Relaxed structures: CaY2InN

The amount of Hf in CaY2InN was varied, by putting it in place of one Ca atom in cells of 30 and 20 atoms. In each cell the atoms and the lattice relaxed.

CaY2InN (P4/mmm), relaxed in PBEsol:
{"group": "P4/mmm", "cell": {"a": 4.781, "c": 4.799}, "sites": [["Ca", "1a", 0, 0, 0], ["In", "1c", 0.5, 0.5, 0], ["N", "1b", 0, 0, 0.5], ["Y", "2e", 0, 0.5, 0.5]]}

CaY2InN (P4/mmm), relaxed in r2SCAN+SOC:
{"group": "P4/mmm", "cell": {"a": 4.828, "c": 4.842}, "sites": [["Ca", "1a", 0, 0, 0], ["In", "1c", 0.5, 0.5, 0], ["N", "1b", 0, 0, 0.5], ["Y", "2e", 0, 0.5, 0.5]]}

CaY2InN (P4/mmm), relaxed in HSE06:
{"group": "P4/mmm", "cell": {"a": 4.823, "c": 4.848}, "sites": [["Ca", "1a", 0, 0, 0], ["In", "1c", 0.5, 0.5, 0], ["N", "1b", 0, 0, 0.5], ["Y", "2e", 0, 0.5, 0.5]]}

Hf substituting for Ca in CaY2InN (P4/mmm), 16.7% Hf, relaxed in r2SCAN:
{"group": "C2/m", "cell": {"a": 13.584, "b": 9.628, "c": 10.722, "beta": 108.21}, "sites": [["Ca", "2b", 0, 0.5, 0], ["Ca", "4i", 0.1647, 0.5, 0.664], ["Ca", "4i", 0.1661, 0, 0.6711], ["Hf", "2a", 0, 0, 0], ["In", "4h", 0, 0.2479, 0.5], ["In", "8j", 0.1651, 0.2469, 0.164], ["N", "4i", 0.076, 0, 0.8488], ["N", "4i", 0.0832, 0.5, 0.8331], ["N", "4i", 0.2495, 0, 0.5027], ["Y", "4f", 0.25, 0.25, 0.5], ["Y", "4i", 0.084, 0.5, 0.3327], ["Y", "4i", 0.0861, 0, 0.3335], ["Y", "4i", 0.2496, 0, 0.0054], ["Y", "8j", 0.0814, 0.2517, 0.8351]]}

Hf substituting for Ca in CaY2InN (P4/mmm), 16.7% Hf, relaxed in PBEsol:
{"group": "C2/m", "cell": {"a": 13.453, "b": 9.534, "c": 10.619, "beta": 108.22}, "sites": [["Ca", "2b", 0, 0.5, 0], ["Ca", "4i", 0.1651, 0.5, 0.6643], ["Ca", "4i", 0.1665, 0, 0.6715], ["Hf", "2a", 0, 0, 0], ["In", "4h", 0, 0.248, 0.5], ["In", "8j", 0.1646, 0.2464, 0.1636], ["N", "4i", 0.0764, 0, 0.848], ["N", "4i", 0.0833, 0.5, 0.8331], ["N", "4i", 0.2495, 0, 0.5026], ["Y", "4f", 0.25, 0.25, 0.5], ["Y", "4i", 0.0839, 0.5, 0.3327], ["Y", "4i", 0.0857, 0, 0.3336], ["Y", "4i", 0.2496, 0, 0.0049], ["Y", "8j", 0.0816, 0.2515, 0.8349]]}

Hf substituting for Ca in CaY2InN (P4/mmm), 16.7% Hf, relaxed in r2SCAN+SOC:
{"group": "C2/m", "cell": {"a": 13.581, "b": 9.627, "c": 10.719, "beta": 108.2}, "sites": [["Ca", "2b", 0, 0.5, 0], ["Ca", "4i", 0.1647, 0.5, 0.664], ["Ca", "4i", 0.1661, 0, 0.6711], ["Hf", "2a", 0, 0, 0], ["In", "4h", 0, 0.2478, 0.5], ["In", "8j", 0.1651, 0.2469, 0.164], ["N", "4i", 0.0759, 0, 0.8489], ["N", "4i", 0.0832, 0.5, 0.8331], ["N", "4i", 0.2495, 0, 0.5027], ["Y", "4f", 0.25, 0.25, 0.5], ["Y", "4i", 0.0841, 0.5, 0.3327], ["Y", "4i", 0.0862, 0, 0.3334], ["Y", "4i", 0.2496, 0, 0.0055], ["Y", "8j", 0.0814, 0.2517, 0.8351]]}

Hf substituting for Ca in CaY2InN (P4/mmm), 16.7% Hf, relaxed in HSE06:
{"group": "C2/m", "cell": {"a": 13.582, "b": 9.616, "c": 10.727, "beta": 108.32}, "sites": [["Ca", "2b", 0, 0.5, 0], ["Ca", "4i", 0.1647, 0.5, 0.664], ["Ca", "4i", 0.1662, 0, 0.671], ["Hf", "2a", 0, 0, 0], ["In", "4h", 0, 0.2477, 0.5], ["In", "8j", 0.165, 0.2466, 0.1638], ["N", "4i", 0.0758, 0, 0.8491], ["N", "4i", 0.0831, 0.5, 0.833], ["N", "4i", 0.2496, 0, 0.5026], ["Y", "4f", 0.25, 0.25, 0.5], ["Y", "4i", 0.0841, 0.5, 0.3327], ["Y", "4i", 0.0862, 0, 0.3337], ["Y", "4i", 0.2498, 0, 0.0055], ["Y", "8j", 0.0815, 0.2518, 0.8349]]}

Hf substituting for Ca in CaY2InN (P4/mmm), 25% Hf, relaxed in r2SCAN:
{"group": "I4/mmm", "cell": {"a": 9.615, "c": 9.529}, "sites": [["Ca", "2b", 0, 0, 0.5], ["Ca", "4c", 0, 0.5, 0], ["Hf", "2a", 0, 0, 0], ["In", "8h", 0.2485, 0.2485, 0], ["N", "4d", 0, 0.5, 0.25], ["N", "4e", 0, 0, 0.2298], ["Y", "16n", 0, 0.2516, 0.246]]}

Hf substituting for Ca in CaY2InN (P4/mmm), 25% Hf, relaxed in PBEsol:
{"group": "I4/mmm", "cell": {"a": 9.519, "c": 9.439}, "sites": [["Ca", "2b", 0, 0, 0.5], ["Ca", "4c", 0, 0.5, 0], ["Hf", "2a", 0, 0, 0], ["In", "8h", 0.2477, 0.2477, 0], ["N", "4d", 0, 0.5, 0.25], ["N", "4e", 0, 0, 0.231], ["Y", "16n", 0, 0.2513, 0.2466]]}

Hf substituting for Ca in CaY2InN (P4/mmm), 25% Hf, relaxed in r2SCAN+SOC:
{"group": "I4/mmm", "cell": {"a": 9.613, "c": 9.526}, "sites": [["Ca", "2b", 0, 0, 0.5], ["Ca", "4c", 0, 0.5, 0], ["Hf", "2a", 0, 0, 0], ["In", "8h", 0.2485, 0.2485, 0], ["N", "4d", 0, 0.5, 0.25], ["N", "4e", 0, 0, 0.2295], ["Y", "16n", 0, 0.2516, 0.246]]}

Hf substituting for Ca in CaY2InN (P4/mmm), 25% Hf, relaxed in HSE06:
{"group": "I4/mmm", "cell": {"a": 9.602, "c": 9.539}, "sites": [["Ca", "2b", 0, 0, 0.5], ["Ca", "4c", 0, 0.5, 0], ["Hf", "2a", 0, 0, 0], ["In", "8h", 0.2483, 0.2483, 0], ["N", "4d", 0, 0.5, 0.25], ["N", "4e", 0, 0, 0.2294], ["Y", "16n", 0, 0.2518, 0.2461]]}
